Relaxed structures: ZrTiS2Se2

Sheets with different numbers of (100) layers were taken from layered ZrTiS2Se2, stacked as in the bulk. Indices refer to the conventional cell of the ordered crystal (Pm). On the hexagonal axes of the simpler crystal in which Ti and Zr aren't told apart, (100) is of the type {0001}. Each sheet stands free in vacuum, and its atoms and in-plane lattice relaxed.

ZrTiS2Se2 (Pm), relaxed in optB88-vdW (SIESTA):
{"group": "Pm", "cell": {"a": 5.984, "b": 3.633, "c": 6.287, "beta": 90.08}, "sites": [["S", "1a", 0.249, 0, 0.3194], ["S", "1b", 0.2382, 0.5, 0.8478], ["Se", "1a", 0.7392, 0, 0.6754], ["Se", "1b", 0.7439, 0.5, 0.158], ["Ti", "1a", 0.0114, 0, 0.9995], ["Zr", "1b", 0.0182, 0.5, 0.4999]]}

A sheet of ZrTiS2Se2 (Pm), 1 layer, relaxed in PBE+D3(BJ) (GPAW):
6
Lattice="3.5694 0 0 0 6.1742 0 0 0 16.0688" pbc="T T F"
Se 1.785 0.979 6.524
Se 0 4.174 6.502
Ti 0 6.168 8.123
Zr 1.785 3.086 8.192
S 1.785 5.24 9.496
S 0 1.963 9.57

A sheet of ZrTiS2Se2 (Pm), 1 layer, relaxed in optB88-vdW (SIESTA):
6
Lattice="3.6302 0 0 0 6.2767 0 0 0 16.0688" pbc="T T F"
Se 1.815 1 6.529
Se 0 4.241 6.51
Ti 0 6.267 8.126
Zr 1.815 3.134 8.188
S 1.815 5.324 9.49
S 0 2.002 9.562

A sheet of ZrTiS2Se2 (Pm), 2 layers, relaxed in PBE+D3(BJ) (GPAW):
12
Lattice="3.5622 0 0 0 6.1635 0 0 0 21.8667" pbc="T T F"
Se 1.781 0.969 6.508
Se 0 4.17 6.479
Ti 0 6.161 8.121
Zr 1.781 3.08 8.16
S 1.781 5.225 9.484
S 0 1.962 9.551
Se 1.781 0.967 12.343
Se 0 4.156 12.317
Ti 0 6.146 13.929
Zr 1.781 3.073 14.006
S 1.781 5.222 15.313
S 0 1.947 15.386

A sheet of ZrTiS2Se2 (Pm), 2 layers, relaxed in optB88-vdW (SIESTA):
12
Lattice="3.6316 0 0 0 6.2806 0 0 0 21.8667" pbc="T T F"
Se 1.816 0.992 6.436
Se 0 4.245 6.412
Ti 0 6.278 8.046
Zr 1.816 3.137 8.078
S 1.816 5.321 9.4
S 0 2.004 9.464
Se 1.816 0.992 12.426
Se 0 4.232 12.403
Ti 0 6.258 14.011
Zr 1.816 3.127 14.086
S 1.816 5.317 15.383
S 0 1.992 15.454
